Computed properties of ScZrC2 (R-3m)

This crystal was derived from ScTiC2 (R-3m; itself made from TiN by substitution) by replacing Ti by Zr.

The geometry is from PBEsol (VASP, 520 eV cutoff) under symmetry constraints. Values from the machine-learned potential SevenNet-0 follow a separate relaxation.

Computing times, on virtual CPUs of a shared server
Method | k-points | One run
PBEsol (VASP) | 14×14×14 | 3.6 min on 1 CPU
SevenNet-0 | n/a | under 1 s on 1 CPU
One run is the wall time to compute the 4-atom cell from scratch, at fixed geometry with those k-points, plus any analysis of its bands, orbitals and charges, which differs between methods.

The density of states is a broadened average over interpolated bands, and can be 20% or more from the value at the Fermi level itself. The formation energy's elemental references include diamond-cubic C. The Fermi velocity is from interpolated bands, which at times puts it 10 to 20% too low.

Formation energy (eV/atom): PBEsol gives −0.595, SevenNet-0 gives −0.638
Volume per atom (Å³): PBEsol gives 12.61, SevenNet-0 gives 13.20
Bulk modulus (GPa): SevenNet-0 gives 205
Density of states at E_F (states/eV per atom): PBEsol gives 0.47
Mean Fermi velocity (10⁵ m/s): PBEsol gives 5.7

It has no band gap in PBEsol, and the states at the Fermi level are mainly C p and Sc d.

At 0 K, SevenNet-0 finds no imaginary vibration in a supercell of 16 atoms.

data_ScZrC2
_symmetry_space_group_name_H-M 'R-3m'
_symmetry_Int_Tables_number 166
_cell_length_a 3.296
_cell_length_b 3.296
_cell_length_c 16.089
_cell_angle_alpha 90
_cell_angle_beta 90
_cell_angle_gamma 120
loop_
_atom_site_label
_atom_site_fract_x
_atom_site_fract_y
_atom_site_fract_z
C1 0 0 0.2514
Sc1 0 0 0.5
Zr1 0 0 0